Monoclinic Sr2GdBiO6 from first principles

The starting structure is Materials Project mp-1208851.

Method
VASP relaxed the atoms and the lattice in PBE+U, with PBE PAW potentials (O, Sr_sv, Gd, Bi), a 520 eV cutoff, Gaussian smearing of 0.05 eV, U = 6 eV on Gd f and 5×4×3 k-points along the computed cell's own vectors. The spins are collinear and spin–orbit coupling is left out, so no moment has an orbital part. An atom's moment is the part within a sphere round it, so the atoms' moments needn't add up to the cell's. In a test, a search of spin orders like the one below ended with antiparallel spins for three in four known antiferromagnets, and with parallel ones for seven in eight ferromagnets.

Computing times, on virtual CPUs of a shared server
Method | k-points | Work | Runs | Total CPU time
PBE+U (VASP) | 5×4×3 | 1 cell of 20 atoms, relaxed | 3 | 4 h
A total includes any relaxation, mostly from another method's geometry, and further runs for band edges, spin states, other properties or references, whose cells and meshes can differ.

The PBE+U formation energy is against the pure elements, each relaxed by the same method. It includes the fitted corrections of Wang et al. (2021) that the Materials Project uses: −0.687 eV for each O. In a test on known compounds, such values lay typically 0.05 eV per atom from measured enthalpies, and over 0.18 in one case of ten. It doesn't show whether the crystal is stable against other compounds.

Results
Net spin moment of the 20-atom cell: PBE+U gives 14.00 μB
Formation energy: PBE+U gives −2.823 eV/atom
Volume: PBE+U gives 15.66 Å³ per atom

In PBE+U the state given has parallel spins, and a gap at the computed k-points. Its spins started with sizes of 7 μB on Gd. The crystal was first relaxed from a start with parallel spins, and one other pattern of signs was then tried at that geometry. The first state is the one given. The other had antiparallel spins that cancel, and lay within 1 meV per atom of Gd of it, above or below. So small a difference leaves the true order open. The relaxation kept the symmetry of the atoms and their starting spins. Any distortions of under 0.02 Å were then averaged out.

Structure
The crystal is monoclinic, P21/c (No. 14), with a = 5.982 Å, b = 6.130 Å, c = 10.411 Å, β = 124.9°. These and the sites are of the conventional cell, and the computed one has 20 atoms.

Element | Site | Position | Spin moment in PBE+U (μB)
O | 4e | 0.3395, 0.0380, 0.2406 | −0.01
O | 4e | 0.1389, 0.2135, 0.4453 | −0.01
O | 4e | 0.7635, 0.1977, 0.0509 | −0.01
Sr | 4e | 0.2377, 0.4540, 0.2502 | 0.00
Gd | 2d | 1/2, 0, 1/2 | 6.84
Bi | 2a | 0, 0, 0 | 0.00